Relaxed structures: MgSn4ZnO6

Sheets with different numbers of (001) layers were taken from layered MgSn4ZnO6, stacked as in the bulk. Indices refer to the conventional cell of the ordered crystal (Cm). Each sheet stands free in vacuum, and its atoms and in-plane lattice relaxed.

MgSn4ZnO6 (Cm), relaxed in rVV10 (our DFT code):
{"group": "Cm", "cell": {"a": 16.529, "b": 5.52, "c": 4.84, "beta": 91.02}, "sites": [["Mg", "2a", 0.1688, 0.5, 0.0978], ["O", "4b", 0.0839, 0.2489, 0.006], ["O", "4b", 0.2501, 0.2491, 0.994], ["O", "4b", 0.416, 0.2521, 0.0028], ["Sn", "2a", 0.0021, 0, 0.2381], ["Sn", "2a", 0.1646, 0, 0.7643], ["Sn", "2a", 0.33, 0, 0.2364], ["Sn", "2a", 0.3362, 0.5, 0.7578], ["Zn", "2a", 0.4983, 0, 0.9]]}

MgSn4ZnO6 (Cm), relaxed in r2SCAN+D3(BJ) (our DFT code):
{"group": "Cm", "cell": {"a": 16.106, "b": 5.379, "c": 4.732, "beta": 92.08}, "sites": [["Mg", "2a", 0.1698, 0.5, 0.1184], ["O", "4b", 0.0837, 0.2471, 0.0057], ["O", "4b", 0.2509, 0.2472, 0.0006], ["O", "4b", 0.4154, 0.2536, 0.9936], ["Sn", "2a", 0.0016, 0, 0.2329], ["Sn", "2a", 0.1644, 0, 0.7691], ["Sn", "2a", 0.3324, 0.5, 0.7552], ["Sn", "2a", 0.3337, 0, 0.2375], ["Zn", "2a", 0.498, 0, 0.8871]]}

A sheet of MgSn4ZnO6 (Cm), 1 layer, relaxed in HSE06+D3 (VASP):
12
Lattice="5.4344 0 0 -2.7172 8.0769 0 0 0 15.3243" pbc="T T F"
Sn 2.717 8.008 6.426
Sn 2.717 2.855 6.541
Mg 0 5.342 7.334
O 1.338 1.376 7.49
O 4.096 1.376 7.49
O -1.389 6.72 7.621
O 1.389 6.72 7.621
O 1.371 4.017 7.831
O 4.063 4.017 7.831
Zn 2.717 0.033 7.972
Sn 0 2.538 8.8
Sn 2.717 5.459 8.87

A sheet of MgSn4ZnO6 (Cm), 1 layer, relaxed in rVV10 (our DFT code):
12
Lattice="5.5414 0 0 -2.7707 8.2239 0 0 0 15.3243" pbc="T T F"
Sn 2.771 8.143 6.391
Sn 2.771 2.926 6.526
Mg 0 5.436 7.348
O 1.372 1.393 7.475
O 4.169 1.393 7.475
O -1.402 6.841 7.61
O 1.402 6.841 7.61
O 1.39 4.099 7.852
O 4.151 4.099 7.852
Zn 2.771 0.036 7.96
Sn 0 2.565 8.825
Sn 2.771 5.571 8.902

A sheet of MgSn4ZnO6 (Cm), 1 layer, relaxed in r2SCAN+D3(BJ) (our DFT code):
12
Lattice="5.4199 0 0 -2.71 8.0484 0 0 0 15.3243" pbc="T T F"
Sn 2.71 7.979 6.413
Sn 2.71 2.856 6.548
Mg 0 5.316 7.325
O 1.338 1.37 7.482
O 4.082 1.37 7.482
O -1.384 6.699 7.611
O 1.384 6.699 7.611
O 1.368 4 7.854
O 4.052 4 7.854
Zn 2.71 0.032 7.955
Sn 0 2.515 8.811
Sn 2.71 5.453 8.881

A sheet of MgSn4ZnO6 (Cm), 2 layers, relaxed in HSE06+D3 (VASP):
24
Lattice="5.4106 0 0 -2.7053 8.0779 0 0 0 20.1637" pbc="T T F"
Sn 0 0.027 6.525
Sn 2.705 2.848 6.478
Mg 0 5.472 7.247
O 1.33 1.458 7.584
O 4.081 1.458 7.584
O -1.367 4.115 7.642
O 1.367 4.115 7.642
O -1.375 6.814 7.701
O 1.375 6.814 7.701
Zn 2.705 0.136 8.167
Sn 0 2.712 8.762
Sn 2.705 5.443 8.792
Sn 2.705 7.937 11.336
Sn 2.705 2.603 11.417
Mg 0 5.153 11.999
O -1.377 6.549 12.382
O 1.377 6.549 12.382
O 1.331 1.194 12.499
O 4.08 1.194 12.499
O 1.369 3.85 12.59
O 4.042 3.85 12.59
Zn 0 7.897 12.884
Sn 2.705 5.285 13.622
Sn 0 2.454 13.698

A sheet of MgSn4ZnO6 (Cm), 2 layers, relaxed in rVV10 (our DFT code):
24
Lattice="5.5297 0 0 -2.7649 8.2566 0 0 0 20.1637" pbc="T T F"
Sn 2.765 2.879 6.461
Sn 2.765 8.217 6.461
Mg 0 5.519 7.246
O 1.37 1.417 7.547
O 4.16 1.417 7.547
O -1.387 4.153 7.668
O 1.387 4.153 7.668
O -1.391 6.902 7.651
O 1.391 6.902 7.651
Zn 2.765 0.068 8.1
Sn 0 2.682 8.78
Sn 2.765 5.53 8.815
Sn 2.765 8.143 11.307
Sn 2.765 2.754 11.407
Mg 0 5.338 12.081
O -1.394 6.755 12.416
O 1.394 6.755 12.416
O 1.37 1.275 12.471
O 4.16 1.275 12.471
O 1.388 4.008 12.634
O 4.141 4.008 12.634
Zn 0 8.148 12.881
Sn 0 2.536 13.722
Sn 2.765 5.472 13.687

A sheet of MgSn4ZnO6 (Cm), 2 layers, relaxed in r2SCAN+D3(BJ) (our DFT code):
24
Lattice="5.3985 0 0 -2.6992 8.0584 0 0 0 20.1637" pbc="T T F"
Sn 2.699 2.845 6.521
Sn 0 0.04 6.59
Mg 0 5.484 7.274
O 1.331 1.468 7.643
O 4.068 1.468 7.643
O -1.363 4.122 7.672
O 1.363 4.122 7.672
O -1.368 6.82 7.769
O 1.368 6.82 7.769
Zn 2.699 0.157 8.248
Sn 0 2.734 8.807
Sn 2.699 5.437 8.841
Sn 2.699 7.917 11.283
Sn 2.699 2.571 11.383
Mg 0 5.112 11.907
O -1.371 6.518 12.306
O 1.371 6.518 12.306
O 1.332 1.17 12.469
O 4.067 1.17 12.469
O 1.366 3.824 12.548
O 4.033 3.824 12.548
Zn 0 7.85 12.824
Sn 2.699 5.271 13.563
Sn 0 2.437 13.666
